Relaxed structures from a DFT study of Cl on O's site in La2O3 (P-3m1)

They can include metastable forms and reference structures, such as a clean host or a free molecule. Learned potentials proposed many of the starting structures, and made any amorphous part.

A periodic cell (ClLa24O35, charge +1), relaxed in r2SCAN:
60
Lattice="7.8705 0 -6.1266 -3.9353 6.8161 -6.1266 3.9353 6.8161 6.1266" pbc="T T T"
O 5.949 5.617 -8.228
O 1.894 5.673 -8.229
O 3.97 9.157 -8.231
La 3.897 4.582 -7.608
La 5.896 7.9 -7.608
La 2.023 7.969 -7.608
O 3.936 6.816 -6.169
O 5.946 3.349 -6.107
O 1.968 3.409 -6.129
Cl -3.93 6.816 -6.127
O -0.066 6.816 -6.108
O 1.969 10.219 -6.128
O 5.943 10.28 -6.114
La 4.037 2.277 -4.669
La -0.037 9.004 -4.666
La 7.822 9.167 -4.668
La 2.004 5.635 -4.619
La 5.929 5.731 -4.62
La 3.883 9.079 -4.619
La 7.895 2.411 -4.488
La -1.854 5.592 -4.483
La 5.774 12.442 -4.484
O 3.986 4.555 -3.978
O 1.959 7.904 -3.974
O 5.874 7.985 -3.975
O 5.979 1.115 -3.912
O 0.074 4.486 -3.914
O 7.89 4.633 -3.916
O -2.014 7.899 -3.91
O 3.853 11.325 -3.918
O 7.854 11.429 -3.911
O 0.027 2.204 -2.217
O 4.025 2.303 -2.217
O 2.007 5.646 -2.152
O 5.92 5.724 -2.154
O 9.891 5.734 -2.216
O -0.011 8.998 -2.212
O 3.895 9.074 -2.154
O 7.804 9.146 -2.21
O 1.901 12.514 -2.217
La 2.104 1.187 -1.642
La 9.733 8.042 -1.639
La -0.017 11.22 -1.639
La 0.055 4.469 -1.461
La 3.996 4.549 -1.51
La 7.915 4.625 -1.462
La 1.951 7.902 -1.508
La 5.873 7.993 -1.509
La 3.848 11.351 -1.464
O 1.937 3.347 -0.019
O 0.006 6.818 0.001
O 3.939 6.816 0.04
O 7.948 6.81 -0.017
O 1.939 10.285 -0.018
La 1.983 5.736 1.482
La 5.856 5.662 1.478
La 3.981 9.051 1.48
O 3.906 4.474 2.103
O 1.927 8.018 2.104
O 5.987 7.957 2.099

A periodic cell (ClLa24O35, charge -1), relaxed in r2SCAN:
60
Lattice="7.8705 0 -6.1266 -3.9353 6.8161 -6.1266 3.9353 6.8161 6.1266" pbc="T T T"
O 5.942 5.636 -8.229
O 1.892 5.651 -8.25
O 3.854 9.071 -8.162
La 5.918 8.01 -7.661
La 3.908 4.595 -7.62
La 1.963 7.94 -7.581
O 5.853 3.415 -6.158
O 1.975 3.419 -6.121
O -0.073 6.783 -6.139
O 3.869 6.78 -6.115
O 5.942 10.297 -6.131
La 7.841 9.148 -4.683
La 4.046 2.294 -4.637
La 2.005 5.648 -4.583
La 5.884 5.764 -4.647
La -0.104 9.077 -4.586
La 3.846 9.087 -4.641
La -1.854 5.564 -4.5
La 5.789 12.463 -4.503
La 7.992 2.417 -4.417
O 7.76 4.667 -3.953
O 1.954 7.903 -3.965
O 5.861 8.017 -4.011
O 5.96 1.125 -3.905
O 0.082 4.49 -3.877
O 3.975 4.564 -3.935
O -1.999 7.786 -3.93
O 3.878 11.331 -3.934
O 7.857 11.416 -3.936
O 0.02 2.233 -2.181
O 4.001 2.321 -2.179
O 5.926 5.752 -2.152
O 9.878 5.862 -2.185
O 0.117 8.978 -2.156
O 3.906 9.087 -2.18
O 7.797 9.163 -2.239
O 1.917 12.526 -2.208
O 2.02 5.633 -2.109
La -0.114 11.23 -1.701
La 2.088 1.189 -1.612
La 9.732 8.085 -1.617
La 4.037 4.567 -1.475
La 7.98 4.571 -1.526
La 1.999 7.883 -1.469
La 5.875 8.004 -1.533
La 3.833 11.358 -1.478
La 0.039 4.505 -1.431
Cl 0.003 0.009 0.005
O 1.932 3.354 0.019
O 5.913 3.425 0.002
O 0.009 6.814 0.006
O 4.009 6.868 -0.002
O 7.951 6.87 0.025
O 2.027 10.235 0.044
La 1.957 5.639 1.546
La 5.916 5.712 1.468
La 3.97 9.057 1.506
O 4.027 4.575 2.046
O 1.935 8.015 2.113
O 5.986 8.002 2.134

A periodic cell (ClLa24O35, atomic moments summing to 0.5 μB), relaxed in r2SCAN:
60
Lattice="7.8705 0 -6.1266 -3.9353 6.8161 -6.1266 3.9353 6.8161 6.1266" pbc="T T T"
O 5.943 5.62 -8.227
O 1.889 5.657 -8.238
O 3.891 9.106 -8.199
La 3.898 4.584 -7.618
La 1.984 7.949 -7.595
La 5.901 7.951 -7.647
O 1.969 3.407 -6.128
O 5.914 3.372 -6.13
Cl -3.933 6.815 -6.127
O -0.079 6.8 -6.124
O 3.909 6.798 -6.148
O 1.969 10.221 -6.127
O 5.938 10.285 -6.118
La 4.044 2.279 -4.653
La 7.831 9.15 -4.674
La 2 5.635 -4.601
La 5.903 5.746 -4.635
La -0.081 9.033 -4.622
La 3.862 9.078 -4.627
La -1.863 5.568 -4.498
La 5.786 12.448 -4.497
La 7.946 2.411 -4.449
O 3.979 4.553 -3.965
O 1.953 7.897 -3.979
O 5.865 7.997 -3.99
O 5.968 1.114 -3.911
O 0.072 4.482 -3.905
O 7.815 4.656 -3.938
O -2.017 7.819 -3.92
O 3.869 11.323 -3.924
O 7.85 11.414 -3.919
O 0.026 2.215 -2.207
O 4.007 2.304 -2.204
O 9.893 5.81 -2.207
O 0.061 8.972 -2.188
O 3.899 9.074 -2.163
O 7.803 9.147 -2.22
O 1.909 12.514 -2.216
O 2.012 5.631 -2.136
O 5.923 5.73 -2.148
La -0.07 11.217 -1.678
La 2.09 1.179 -1.631
La 9.74 8.061 -1.629
La 0.045 4.479 -1.451
La 4.014 4.549 -1.499
La 7.957 4.595 -1.506
La 1.973 7.883 -1.492
La 5.875 7.992 -1.525
La 3.833 11.349 -1.473
O 1.939 3.343 -0.008
O 0.002 6.814 0
O 3.967 6.831 0.021
O 7.956 6.827 -0.001
O 1.962 10.258 0.004
La 1.975 5.678 1.52
La 5.891 5.678 1.469
La 3.979 9.048 1.49
O 3.985 4.522 2.072
O 1.933 8.009 2.101
O 5.987 7.972 2.11

A periodic cell (ClLa24O35, charge +1), relaxed in r2SCAN:
60
Lattice="7.8705 0 -6.1266 -3.9353 6.8161 -6.1266 3.9353 6.8161 6.1266" pbc="T T T"
O 1.905 5.605 -8.281
O 5.987 5.617 -8.287
Cl 3.935 9.087 -7.988
La 3.953 4.585 -7.621
La 6.243 7.746 -7.545
La 1.619 7.759 -7.542
O -0.115 6.773 -6.222
O 5.993 3.337 -6.105
O 3.98 6.591 -6.07
O 6.072 10.372 -6.064
La 7.871 2.268 -4.743
La 3.935 9.089 -4.715
La 3.935 2.227 -4.611
La 2.045 5.617 -4.63
La 5.888 5.648 -4.59
La -1.931 5.7 -4.612
La -0.023 9.115 -4.593
La 7.89 9.185 -4.63
La 5.938 12.5 -4.591
O 1.976 7.924 -4.071
O 5.923 7.976 -4.07
O 3.904 11.366 -4.069
O 0.04 4.552 -3.997
O 5.899 1.131 -3.852
O 3.985 4.471 -3.924
O 7.864 4.543 -3.853
O -1.962 7.949 -3.855
O 7.907 11.438 -3.928
O 0 2.275 -2.252
O 3.933 9.087 -2.284
O 3.838 2.236 -2.154
O 2.027 5.655 -2.218
O 5.871 5.777 -2.157
O 9.853 5.781 -2.155
O 0.096 9.066 -2.157
O 7.865 9.15 -2.218
O 1.914 12.456 -2.216
La 1.877 1.085 -1.543
La 0.089 4.493 -1.544
La 3.969 4.518 -1.491
La 2.058 7.896 -1.547
La 5.903 8.06 -1.546
La 9.841 8.056 -1.541
La -0.042 11.345 -1.49
La 3.844 11.307 -1.55
La 7.874 4.941 -1.417
O 0.087 6.736 -0.094
O 7.893 6.934 -0.095
O 0.018 0.111 0.017
O 1.86 3.367 0.019
O 3.883 6.838 -0.014
O 5.912 10.169 -0.02
O 2.012 10.255 -0.02
O 5.688 3.487 0.06
La 5.81 5.647 1.498
La 1.922 5.697 1.516
La 3.935 9.087 1.459
O 5.892 7.915 2.134
O 1.942 7.976 2.134
O 3.846 4.535 2.202

A periodic cell (ClLa24O35, charge -1), relaxed in r2SCAN:
60
Lattice="7.8705 0 -6.1266 -3.9353 6.8161 -6.1266 3.9353 6.8161 6.1266" pbc="T T T"
O 6.002 5.632 -8.329
O 2.028 5.531 -8.227
Cl 3.869 9.008 -7.969
La 4.015 4.553 -7.598
La 1.505 7.713 -7.65
La 6.237 7.766 -7.574
O 6.068 3.397 -6.175
O -0.145 6.751 -6.189
O 6.066 10.223 -6.12
O 4.1 6.553 -6.021
La 3.95 8.996 -4.76
La 7.92 2.284 -4.749
La 2.057 5.573 -4.662
La 5.905 5.623 -4.568
La -1.951 5.701 -4.646
La 0.006 9.135 -4.637
La 7.88 9.176 -4.594
La 3.891 2.134 -4.543
La 5.863 12.542 -4.521
O 1.973 7.89 -4.104
O 3.937 11.205 -4.132
O 0.033 4.553 -4.024
O 5.945 7.946 -4.017
O 6.015 1.211 -3.937
O 4.002 4.462 -3.923
O -1.948 7.969 -3.883
O 7.896 11.419 -3.931
O 7.89 4.527 -3.816
O 2.015 5.669 -2.263
O 3.938 9.071 -2.283
O -0.005 2.273 -2.248
O 0.106 9.047 -2.207
O 7.885 9.12 -2.168
O 1.819 12.356 -2.189
O 3.773 2.367 -2.11
O 5.902 5.782 -2.131
O 9.832 5.765 -2.117
La 1.918 1.01 -1.624
La 0.095 4.49 -1.572
La 2.062 7.899 -1.583
La 3.858 11.369 -1.632
La 3.97 4.572 -1.47
La 9.871 8.03 -1.51
La 5.895 8.065 -1.52
La -0.08 11.306 -1.473
La 7.868 4.871 -1.391
O 0.084 6.742 -0.096
O 3.831 6.861 -0.066
O 0.041 0.093 -0.006
O 7.878 6.871 -0.033
O 5.928 10.148 0.01
O 1.936 10.236 0.016
O 1.877 3.473 0.056
O 5.687 3.545 0.064
La 3.88 9.108 1.434
La 1.943 5.691 1.534
La 5.907 5.657 1.558
O 5.747 7.944 2.085
O 3.842 4.537 2.195
O 1.93 7.965 2.17

A periodic cell (ClLa24O35, atomic moments summing to 0.5 μB), relaxed in r2SCAN:
60
Lattice="7.8705 0 -6.1266 -3.9353 6.8161 -6.1266 3.9353 6.8161 6.1266" pbc="T T T"
O 6 5.625 -8.303
O 1.985 5.551 -8.243
Cl 3.891 9.048 -7.959
La 3.991 4.565 -7.597
La 1.545 7.732 -7.614
La 6.227 7.75 -7.554
O -0.131 6.774 -6.176
O 6.028 3.368 -6.14
O 6.051 10.346 -6.072
O 4.055 6.572 -6.034
La 7.898 2.279 -4.733
La 3.939 9.051 -4.733
La 3.914 2.187 -4.567
La 2.055 5.601 -4.641
La 5.902 5.642 -4.574
La -1.934 5.704 -4.622
La -0.009 9.126 -4.606
La 7.888 9.19 -4.606
La 5.901 12.515 -4.542
O 1.979 7.914 -4.076
O 3.906 11.284 -4.08
O 0.044 4.555 -4.005
O 5.934 7.973 -4.044
O 5.972 1.178 -3.892
O 3.999 4.474 -3.922
O -1.961 7.966 -3.856
O 7.905 11.433 -3.923
O 7.881 4.534 -3.828
O 3.935 9.089 -2.267
O 0.001 2.276 -2.245
O 2.022 5.674 -2.236
O 0.09 9.06 -2.164
O 7.879 9.134 -2.193
O 1.846 12.411 -2.2
O 3.808 2.334 -2.132
O 5.894 5.791 -2.139
O 9.84 5.782 -2.141
La 1.907 1.055 -1.588
La 0.1 4.493 -1.554
La 2.057 7.907 -1.56
La 3.841 11.355 -1.595
La 3.972 4.56 -1.474
La 9.86 8.045 -1.524
La 5.902 8.073 -1.531
La -0.07 11.336 -1.475
La 7.879 4.908 -1.401
O 0.082 6.739 -0.09
O 7.888 6.903 -0.051
O 0.028 0.105 0.007
O 1.873 3.421 0.039
O 3.857 6.848 -0.031
O 5.939 10.157 0.009
O 1.973 10.265 0.005
O 5.683 3.525 0.076
La 3.909 9.108 1.448
La 1.933 5.702 1.528
La 5.847 5.655 1.537
O 5.812 7.94 2.111
O 1.937 7.982 2.148
O 3.838 4.538 2.205

A periodic cell (ClLa48O71, charge +1), relaxed in r2SCAN:
120
Lattice="-11.8058 -6.8161 0 0 -13.6322 0 -7.8705 0 12.2532" pbc="T T T"
O -11.803 -13.633 0.001
O -7.868 -13.633 0.015
O -1.946 -10.253 0.006
O -5.902 -10.225 0.001
Cl -11.804 -6.817 0.001
O -7.902 -6.816 0.005
O -5.901 -3.409 0.002
O -1.952 -3.38 0.003
La -5.934 -14.787 1.521
La -9.833 -14.731 1.52
La -7.835 -11.383 1.521
La -3.895 -11.382 1.513
La -11.805 -11.319 1.513
La -5.867 -7.971 1.505
La -1.965 -7.916 1.505
La -7.905 -4.566 1.514
La -3.967 -4.564 1.508
La -11.801 -18.037 1.62
La -9.717 -8.024 1.621
La -2.087 -1.204 1.621
O -7.893 -15.916 2.168
O -11.8 -15.828 2.214
O -9.833 -12.469 2.167
O -5.877 -12.514 2.167
O -1.922 -12.522 2.201
O -7.803 -9.13 2.21
O -3.909 -9.099 2.152
O -11.804 -9.039 2.2
O -9.879 -5.706 2.202
O -5.922 -5.696 2.154
O -1.969 -5.655 2.153
O -4.001 -2.309 2.214
O -13.779 -14.746 3.948
O -5.878 -7.956 3.948
O -3.949 -4.562 3.95
O -11.808 -18.115 3.999
O -5.929 -14.774 3.976
O -9.827 -14.741 3.976
O -7.849 -11.384 3.975
O -3.913 -11.368 3.959
O -11.808 -11.339 3.959
O -13.823 -7.986 4
O -9.784 -7.979 3.998
O -7.886 -4.558 3.96
La -13.76 -19.324 4.631
La -7.888 -15.918 4.624
La -13.784 -12.485 4.612
La -9.838 -12.472 4.623
La -5.878 -12.507 4.624
La -11.801 -9.073 4.631
La -3.918 -9.084 4.61
La -9.852 -5.685 4.631
La -5.905 -5.696 4.612
La -11.81 -15.844 4.672
La -7.815 -9.114 4.666
La -3.984 -2.308 4.672
O -13.781 -17.017 6.138
O -15.739 -13.633 6.127
O -11.829 -13.627 6.117
O -13.786 -10.243 6.139
O -9.836 -10.224 6.127
O -5.886 -10.205 6.115
O -15.739 -6.817 6.127
O -11.804 -6.816 6.081
O -7.843 -6.821 6.138
O -9.835 -3.408 6.127
O -5.892 -3.432 6.116
O -7.869 -13.633 6.175
La -15.69 -18.142 7.583
La -13.767 -14.753 7.643
La -9.819 -14.763 7.624
La -15.754 -11.366 7.643
La -7.872 -11.377 7.623
La -11.857 -11.332 7.585
La -9.833 -7.976 7.633
La -5.886 -7.964 7.642
La -13.794 -7.943 7.632
La -7.862 -4.606 7.583
La -11.784 -4.53 7.63
La -5.913 -1.125 7.623
O -15.723 -15.888 8.306
O -11.786 -15.89 8.295
O -13.793 -12.492 8.306
O -9.89 -12.469 8.256
O -5.85 -12.463 8.255
O -15.76 -9.082 8.295
O -11.822 -9.064 8.28
O -7.863 -9.11 8.295
O -13.742 -5.675 8.279
O -9.846 -5.708 8.279
O -5.892 -5.703 8.306
O -7.864 -2.334 8.256
O -15.671 -18.141 10.041
O -11.869 -11.319 10.043
O -7.872 -4.621 10.042
O -17.702 -14.795 10.102
O -13.75 -14.753 10.102
O -9.794 -14.743 10.054
O -7.868 -11.41 10.055
O -15.763 -11.348 10.102
O -9.838 -7.98 10.089
O -17.752 -7.928 10.054
O -13.793 -7.936 10.088
O -11.779 -4.533 10.087
La -17.585 -19.246 10.634
La -9.955 -12.425 10.634
La -7.873 -2.412 10.635
La -15.705 -15.886 10.749
La -11.768 -15.882 10.741
La -17.707 -12.535 10.748
La -13.805 -12.478 10.748
La -15.776 -9.064 10.741
La -11.837 -9.067 10.735
La -7.866 -9.13 10.741
La -13.738 -5.663 10.735
La -9.838 -5.719 10.735
O -17.723 -10.196 12.249
O -11.803 -6.816 12.24
O -17.72 -17.07 12.251
O -11.769 -13.632 12.252

A periodic cell (ClLa24O35, charge +1), relaxed in HSE06:
60
Lattice="7.8705 0 -6.1266 -3.9353 6.8161 -6.1266 3.9353 6.8161 6.1266" pbc="T T T"
O 5.949 5.617 -8.232
O 1.896 5.675 -8.235
O 3.972 9.157 -8.234
La 3.897 4.579 -7.621
La 5.898 7.901 -7.62
La 2.022 7.971 -7.621
O 3.938 6.816 -6.17
O 5.945 3.341 -6.107
O 1.968 3.411 -6.128
Cl -3.93 6.815 -6.128
O -0.07 6.82 -6.109
O 1.97 10.221 -6.128
O 5.948 10.284 -6.113
La 4.034 2.274 -4.655
La -0.041 9.005 -4.655
La 7.825 9.166 -4.655
La 2.003 5.636 -4.604
La 5.93 5.728 -4.603
La 3.885 9.08 -4.604
La 7.895 2.403 -4.483
La -1.86 5.596 -4.482
La 5.782 12.448 -4.484
O 3.985 4.553 -3.98
O 1.958 7.906 -3.977
O 5.875 7.985 -3.978
O 5.978 1.117 -3.911
O 0.066 4.49 -3.917
O 7.891 4.624 -3.917
O -2.014 7.898 -3.909
O 3.862 11.331 -3.918
O 7.854 11.428 -3.911
O 0.025 2.201 -2.218
O 4.017 2.3 -2.212
O 9.893 5.733 -2.218
O -0.011 9.007 -2.211
O 7.812 9.141 -2.208
O 1.902 12.514 -2.218
O 2.003 5.645 -2.149
O 5.921 5.725 -2.149
O 3.893 9.078 -2.15
La 2.097 1.184 -1.645
La 9.739 8.035 -1.646
La -0.015 11.227 -1.645
La 0.053 4.463 -1.473
La 3.994 4.549 -1.524
La 7.92 4.627 -1.473
La 1.949 7.901 -1.524
La 5.874 7.997 -1.524
La 3.846 11.357 -1.472
O 1.934 3.343 -0.018
O 0.005 6.815 0
O 3.94 6.817 0.042
O 7.951 6.811 -0.017
O 1.937 10.289 -0.019
La 1.982 5.732 1.493
La 5.857 5.662 1.492
La 3.98 9.053 1.493
O 3.907 4.475 2.106
O 1.93 8.014 2.106
O 5.983 7.957 2.105

A periodic cell (ClLa24O35, net moment 1 μB), relaxed in HSE06:
60
Lattice="7.8705 0 -6.1266 -3.9353 6.8161 -6.1266 3.9353 6.8161 6.1266" pbc="T T T"
O 5.943 5.621 -8.229
O 1.889 5.658 -8.243
O 3.891 9.101 -8.2
La 5.903 7.956 -7.657
La 3.898 4.582 -7.626
La 1.984 7.949 -7.603
O 1.968 3.407 -6.126
O 5.909 3.366 -6.135
Cl -3.932 6.814 -6.127
O -0.082 6.802 -6.126
O 3.909 6.794 -6.147
O 1.969 10.221 -6.127
O 5.941 10.288 -6.12
La 7.832 9.15 -4.669
La 4.045 2.277 -4.647
La 2.002 5.635 -4.592
La 5.902 5.746 -4.626
La -0.087 9.039 -4.613
La 3.859 9.078 -4.619
La -1.861 5.568 -4.491
La 5.785 12.451 -4.492
La 7.953 2.411 -4.442
O 3.98 4.551 -3.964
O 1.95 7.897 -3.98
O 5.865 7.997 -3.991
O 5.969 1.115 -3.911
O 0.072 4.483 -3.901
O 7.813 4.653 -3.94
O -2.015 7.817 -3.921
O 3.872 11.325 -3.923
O 7.85 11.415 -3.92
O 0.026 2.213 -2.207
O 4.004 2.303 -2.204
O 9.892 5.811 -2.206
O 0.064 8.976 -2.187
O 3.895 9.077 -2.163
O 7.804 9.145 -2.224
O 1.907 12.514 -2.216
O 2.011 5.63 -2.135
O 5.926 5.732 -2.146
La -0.075 11.217 -1.684
La 2.091 1.178 -1.635
La 9.738 8.061 -1.636
La 0.043 4.478 -1.458
La 4.017 4.55 -1.508
La 7.963 4.59 -1.514
La 1.974 7.882 -1.501
La 5.873 7.994 -1.534
La 3.832 11.352 -1.479
O 1.935 3.34 -0.007
O 0.003 6.813 0
O 3.968 6.835 0.02
O 7.959 6.827 0
O 1.969 10.262 0.009
La 1.974 5.672 1.53
La 5.892 5.68 1.477
La 3.978 9.046 1.499
O 3.986 4.528 2.074
O 1.933 8.007 2.102
O 5.987 7.971 2.116

A periodic cell (ClLa24O35, charge -1), relaxed in HSE06:
60
Lattice="7.8705 0 -6.1266 -3.9353 6.8161 -6.1266 3.9353 6.8161 6.1266" pbc="T T T"
O 1.889 5.652 -8.256
O 5.94 5.636 -8.232
O 3.849 9.062 -8.161
La 5.92 8.021 -7.677
La 3.906 4.594 -7.629
La 1.958 7.937 -7.587
O 5.842 3.412 -6.165
O 1.974 3.418 -6.121
O -0.079 6.78 -6.141
O 3.863 6.775 -6.112
O 5.944 10.299 -6.129
La 7.844 9.145 -4.678
La 4.049 2.293 -4.633
La 2.005 5.647 -4.575
La 5.88 5.767 -4.641
La -0.115 9.089 -4.572
La 3.84 9.087 -4.629
La -1.853 5.561 -4.494
La 5.79 12.464 -4.498
La 8.002 2.42 -4.407
O 7.753 4.665 -3.961
O 1.95 7.901 -3.964
O 5.86 8.018 -4.011
O 5.958 1.122 -3.902
O 0.081 4.491 -3.874
O 3.976 4.562 -3.936
O -1.999 7.781 -3.936
O 3.882 11.334 -3.932
O 7.855 11.416 -3.937
O 0.023 2.234 -2.18
O 3.996 2.318 -2.18
O 5.929 5.753 -2.153
O 9.877 5.87 -2.179
O 3.905 9.089 -2.179
O 7.799 9.159 -2.243
O 1.92 12.529 -2.212
O 2.021 5.633 -2.109
O 0.124 8.983 -2.148
La -0.125 11.231 -1.708
La 2.087 1.187 -1.618
La 9.733 8.089 -1.622
La 4.041 4.566 -1.486
La 7.991 4.559 -1.54
La 2.001 7.882 -1.474
La 5.875 8.004 -1.54
La 3.829 11.359 -1.481
La 0.036 4.508 -1.438
Cl 0.004 0.009 0.006
O 1.931 3.351 0.016
O 5.912 3.422 0.002
O 0.008 6.816 0.006
O 4.015 6.874 -0.006
O 7.957 6.872 0.027
O 2.038 10.239 0.052
La 5.921 5.713 1.472
La 3.972 9.056 1.514
La 1.956 5.628 1.561
O 4.031 4.586 2.046
O 1.938 8.014 2.116
O 5.989 7.999 2.141

A periodic cell (ClLa24O35, charge +1), relaxed in DD-RSH-CAM:
60
Lattice="7.8705 0 -6.1266 -3.9353 6.8161 -6.1266 3.9353 6.8161 6.1266" pbc="T T T"
O 5.949 5.617 -8.234
O 1.896 5.676 -8.237
O 3.973 9.157 -8.236
La 3.896 4.58 -7.627
La 5.899 7.9 -7.626
La 2.023 7.972 -7.626
O 3.938 6.816 -6.172
O 5.944 3.338 -6.107
O 1.967 3.411 -6.128
Cl -3.931 6.815 -6.128
O -0.072 6.821 -6.109
O 1.97 10.221 -6.128
O 5.95 10.285 -6.113
La 4.035 2.274 -4.65
La -0.041 9.004 -4.651
La 7.825 9.168 -4.651
La 2.004 5.635 -4.599
La 5.93 5.729 -4.598
La 3.883 9.08 -4.598
La 7.895 2.404 -4.478
La -1.859 5.595 -4.477
La 5.781 12.448 -4.479
O 3.986 4.554 -3.978
O 1.957 7.905 -3.976
O 5.875 7.985 -3.977
O 5.978 1.118 -3.909
O 0.066 4.491 -3.915
O 7.891 4.623 -3.916
O -2.013 7.898 -3.907
O 3.863 11.331 -3.917
O 7.853 11.428 -3.909
O 0.026 2.202 -2.22
O 4.016 2.3 -2.214
O 2.004 5.644 -2.15
O 5.921 5.726 -2.15
O 9.893 5.733 -2.22
O -0.01 9.008 -2.213
O 3.892 9.078 -2.151
O 7.813 9.141 -2.21
O 1.902 12.514 -2.22
La 9.738 8.036 -1.651
La -0.015 11.226 -1.65
La 2.098 1.184 -1.65
La 0.054 4.461 -1.477
La 3.995 4.55 -1.529
La 7.921 4.628 -1.477
La 1.948 7.9 -1.529
La 5.873 7.998 -1.529
La 3.845 11.357 -1.477
O 1.931 3.342 -0.019
O 0.005 6.815 0
O 3.94 6.817 0.043
O 7.953 6.81 -0.018
O 1.938 10.291 -0.019
La 1.982 5.733 1.498
La 5.857 5.661 1.498
La 3.981 9.053 1.498
O 3.907 4.475 2.108
O 1.93 8.014 2.108
O 5.983 7.957 2.107

A periodic cell (ClLa24O35, net moment 1 μB), relaxed in DD-RSH-CAM:
60
Lattice="7.8705 0 -6.1266 -3.9353 6.8161 -6.1266 3.9353 6.8161 6.1266" pbc="T T T"
O 5.943 5.619 -8.232
O 1.888 5.658 -8.246
O 3.889 9.1 -8.2
La 5.903 7.955 -7.663
La 3.896 4.583 -7.632
La 1.985 7.949 -7.609
O 1.968 3.407 -6.126
O 5.905 3.365 -6.136
Cl -3.932 6.814 -6.127
O -0.083 6.802 -6.127
O 3.907 6.792 -6.147
O 1.969 10.221 -6.127
O 5.943 10.288 -6.121
La 7.832 9.151 -4.665
La 4.047 2.277 -4.643
La 2.003 5.633 -4.586
La 5.902 5.747 -4.62
La -0.088 9.039 -4.608
La 3.857 9.077 -4.613
La -1.86 5.567 -4.486
La 5.784 12.45 -4.487
La 7.954 2.411 -4.437
O 3.981 4.552 -3.962
O 1.95 7.895 -3.978
O 5.864 7.998 -3.991
O 5.968 1.114 -3.908
O 0.071 4.484 -3.899
O 7.811 4.652 -3.94
O -2.014 7.815 -3.921
O 3.873 11.325 -3.921
O 7.85 11.415 -3.919
O 0.026 2.213 -2.208
O 4.003 2.303 -2.205
O 9.891 5.814 -2.206
O 0.066 8.976 -2.186
O 3.894 9.076 -2.165
O 7.805 9.144 -2.227
O 1.909 12.515 -2.219
O 2.012 5.63 -2.136
O 5.926 5.733 -2.148
La -0.076 11.217 -1.69
La 2.092 1.178 -1.64
La 9.736 8.062 -1.641
La 0.043 4.477 -1.462
La 4.019 4.551 -1.513
La 7.965 4.59 -1.518
La 1.974 7.88 -1.506
La 5.872 7.996 -1.541
La 3.83 11.351 -1.483
O 1.933 3.34 -0.005
O 0.002 6.813 0
O 3.969 6.836 0.02
O 7.96 6.826 0.001
O 1.972 10.263 0.011
La 1.973 5.673 1.537
La 5.892 5.679 1.482
La 3.98 9.046 1.505
O 3.987 4.529 2.074
O 1.933 8.009 2.105
O 5.988 7.971 2.118

A periodic cell (ClLa24O35, charge -1), relaxed in DD-RSH-CAM:
60
Lattice="7.8705 0 -6.1266 -3.9353 6.8161 -6.1266 3.9353 6.8161 6.1266" pbc="T T T"
O 1.888 5.652 -8.258
O 5.94 5.633 -8.235
O 3.848 9.06 -8.16
La 5.921 8.02 -7.682
La 3.904 4.594 -7.634
La 1.959 7.937 -7.592
O 5.836 3.413 -6.167
O 1.974 3.418 -6.121
O -0.08 6.779 -6.142
O 3.859 6.771 -6.111
O 5.946 10.3 -6.13
La 7.844 9.146 -4.674
La 4.051 2.293 -4.628
La 2.006 5.646 -4.569
La 5.88 5.768 -4.636
La -0.115 9.09 -4.568
La 3.837 9.086 -4.625
La -1.851 5.56 -4.488
La 5.789 12.463 -4.492
La 8.003 2.419 -4.402
O 7.751 4.664 -3.962
O 1.951 7.899 -3.96
O 5.858 8.018 -4.011
O 5.955 1.12 -3.898
O 0.081 4.492 -3.872
O 3.976 4.562 -3.934
O -1.998 7.778 -3.936
O 3.883 11.334 -3.931
O 7.856 11.415 -3.935
O 0.023 2.235 -2.181
O 3.996 2.318 -2.181
O 5.927 5.755 -2.156
O 9.876 5.872 -2.178
O 3.904 9.089 -2.181
O 7.799 9.159 -2.246
O 1.923 12.53 -2.217
O 2.023 5.633 -2.109
O 0.126 8.984 -2.147
La -0.125 11.232 -1.713
La 2.088 1.188 -1.623
La 9.731 8.09 -1.627
La 4.044 4.566 -1.491
La 7.991 4.559 -1.545
La 2.001 7.882 -1.479
La 5.874 8.005 -1.547
La 3.827 11.358 -1.486
La 0.036 4.507 -1.441
Cl 0.004 0.009 0.006
O 1.929 3.351 0.017
O 5.912 3.423 0.002
O 0.008 6.816 0.006
O 4.019 6.877 -0.007
O 7.958 6.874 0.028
O 2.044 10.238 0.055
La 5.92 5.713 1.477
La 3.974 9.056 1.519
La 1.955 5.628 1.567
O 4.032 4.588 2.045
O 1.938 8.018 2.119
O 5.99 7.999 2.143
